InSi2NbO8 (I-4m2)

This crystal was derived from InSi2VO8 (I-4m2; itself made from HfSiO4 by substitution) by replacing V by Nb.

We optimised the atoms and lattice with plane-wave PBEsol in VASP, keeping the symmetry. We then ran LAK (VASP) on the result. For comparison we relaxed it with the machine-learned potential PET-MAD-S 1.6.

Computing times, on virtual CPUs of a shared server
Method | k-points | One run
PBEsol (VASP) | 6×6×6 | 3.8 min on 1 CPU
LAK (VASP) | 6×6×6 | 11 min on 1 CPU
PET-MAD-S 1.6 | n/a | under 1 s on 1 CPU
One run is the wall time to compute the 12-atom cell from scratch, at fixed geometry with those k-points, plus any analysis of its bands, orbitals and charges, which differs between methods.

The crystal is tetragonal (I-4m2). Its primitive cell in extended XYZ format, in Å:
12
Lattice="-3.2653 3.2653 2.9909 3.2653 -3.2653 2.9909 3.2653 3.2653 -2.9909" pbc="T T T"
O 3.265 1.988 -1.029
O 4.432 0 0.352
O 2.099 0 0.352
O 0 1.278 1.962
O 1.988 3.265 1.029
O 3.265 1.167 2.639
O 3.265 -1.167 2.639
O 1.278 0 4.02
Si 3.265 0 1.495
Si 0 0 2.991
Nb 0 3.265 1.495
In 0 0 0

Nb has 8 O at 2.04 to 2.18 Å; In has 8 O at 2.13 to 2.34 Å; Si has 4 O at 1.63 to 1.64 Å.

Band gap (eV): PBEsol gives 2.97, LAK gives 3.51
Formation energy (eV/atom): PBEsol gives −2.551
Volume per atom (Å³): PBEsol gives 10.63, PET-MAD-S 1.6 gives 10.63
Bulk modulus (GPa): PET-MAD-S 1.6 gives 224
Harmonic-mean electron mass (m_e): PBEsol gives 1.561
Harmonic-mean hole mass (m_e): PBEsol gives 2.42

In PBEsol the gap is indirect; the valence edge is mainly O p; the conduction edge is mainly Nb d.

At 0 K, PET-MAD-S 1.6 finds no imaginary vibration at the zone centre.